Tetragonal BaIn2SiGe from first principles

This crystal was modelled from EuIn2SiGe (I4mm; itself made from EuZn2Ge2 by substitution) by replacing Eu by Ba.

Method
The geometry is from PBEsol (VASP, 520 eV cutoff) under symmetry constraints. Single-point runs followed with r2SCAN (VASP). Values from the machine-learned potential SevenNet-0 follow a separate relaxation.

Computing times, on virtual CPUs of a shared server
Method | k-points | Work | Runs | Total CPU time
PBEsol (VASP) | 8×8×8 | 5 cells of 5 atoms, relaxed | 39 | 78 min
r2SCAN (VASP) | 8×8×8 | 5 cells of 5 atoms, fixed geometry | 14 | 68 min
SevenNet-0 | n/a | 5 cells of 5 atoms, relaxed, some with phonons and elastic constants | 153 | 0.5 min
This crystal was computed as one of a series. A total includes any relaxation, mostly from another method's geometry, and further runs for band edges, spin states, other properties or references, whose cells and meshes can differ.

The density of states is a broadened average over interpolated bands, and can be 20% or more from the value at the Fermi level itself.

Structure
The crystal is tetragonal (I4mm). Its primitive cell in POSCAR format:
BaIn2SiGe
1.0
0 -4.5945 0
-4.5945 0 0
2.2973 -2.2973 -6.0006
Si Ge In Ba
1 1 2 1
Direct
0.6113 0.3887 0.7773
0.3942 0.6058 0.2115
0.2473 0.2527 0.5054
0.7473 0.7527 0.5054
0.9998 0.0002 0.0003

Properties
Formation energy (eV/atom): PBEsol gives −0.283, SevenNet-0 gives −0.289
Volume per atom (Å³): PBEsol gives 25.33, SevenNet-0 gives 27.18
Bulk modulus (GPa): SevenNet-0 gives 39
Density of states at E_F (states/eV per atom): PBEsol gives 0.39, r2SCAN gives 0.32

It has no band gap in PBEsol. With 11×11×11 k-points in place of 8×8×8, PBEsol gives a density of states at E_F of 0.35 states/eV per atom.

Stability
At 0 K, SevenNet-0 finds no imaginary vibration in a supercell of 40 atoms.